Relaxed structures: Sr7CaZr8O24

In Sr7CaZr8O24, every Sr atom was replaced by Ba or Pb. Each began in the structure of Sr7CaZr8O24, and the atoms and the lattice relaxed within its symmetry.

Ba7CaZr8O24 (Pm-3m), held on the lattice of Sr7CaZr8O24, relaxed in PBE (VASP):
{"group": "Pm-3m", "cell": {"a": 8.341}, "sites": [["Ba", "1a", 0, 0, 0], ["Ba", "3c", 0, 0.5, 0.5], ["Ba", "3d", 0, 0, 0.5], ["Ca", "1b", 0.5, 0.5, 0.5], ["O", "12i", 0, 0.2513, 0.2513], ["O", "12j", 0.2537, 0.2537, 0.5], ["Zr", "8g", 0.2513, 0.2513, 0.2513]]}
